Crystal record: Na3BN2 (P42/mnm)

This crystal was modelled from Li3BN2 (P42/mnm) by replacing Li by Na.

The geometry is from PBEsol (VASP, 520 eV cutoff) under symmetry constraints. Single-point runs followed with the hybrid HSE06@PBE (GPAW). Values from the machine-learned potential SevenNet-0 follow a separate relaxation.

Computing times, on virtual CPUs of a shared AMD EPYC server
Method | k-points | One run
PBEsol (VASP) | 5×5×5 | not given
HSE06@PBE (GPAW) | 3×3×3 | 98 s on 4 CPUs
SevenNet-0 | n/a | under 1 s on 1 CPU
One run is the wall time to compute the 12-atom cell from scratch, at fixed geometry with those k-points, plus any analysis of its bands, orbitals and charges, which differs between methods.

A machine-learned potential finds that this structure, once disturbed, distorts and gains at least 7 meV per atom.

The crystal is tetragonal (P42/mnm). Its primitive cell in extended XYZ format, in Å:
12
Lattice="5.2407 0 0 0 5.2407 0 0 0 6.0479" pbc="T T T"
Na 2.62 0 1.512
Na 2.62 0 4.536
Na 2.62 2.62 0
Na 0 0 3.024
Na 0 2.62 1.512
Na 0 2.62 4.536
B 2.62 2.62 3.024
B 0 0 0
N 4.282 4.282 0
N 3.579 1.661 3.024
N 1.661 3.579 3.024
N 0.959 0.959 0

Property | Method and value
Band gap (eV) | PBEsol gives 1.41, HSE06@PBE gives 2.55
Formation energy (eV/atom) | PBEsol gives −0.518, SevenNet-0 gives −0.521
Volume per atom (Å³) | PBEsol gives 13.84, SevenNet-0 gives 14.19
Mean static permittivity | PBEsol gives 12.4
Bulk modulus (GPa) | PBEsol gives 50, SevenNet-0 gives 46
Harmonic-mean electron mass (m_e) | PBEsol gives 0.463

In PBEsol the gap is indirect; the valence edge is mainly N p; the conduction edge is mainly Na s and N s.

A sample of this composition has been made, with a cell that fits P21/c (Koz et al., 2014).

At 0 K, PBEsol finds no imaginary vibration at the zone centre, though SevenNet-0 finds it unstable, with imaginary vibration in a supercell of 48 atoms (down to 71i cm⁻¹).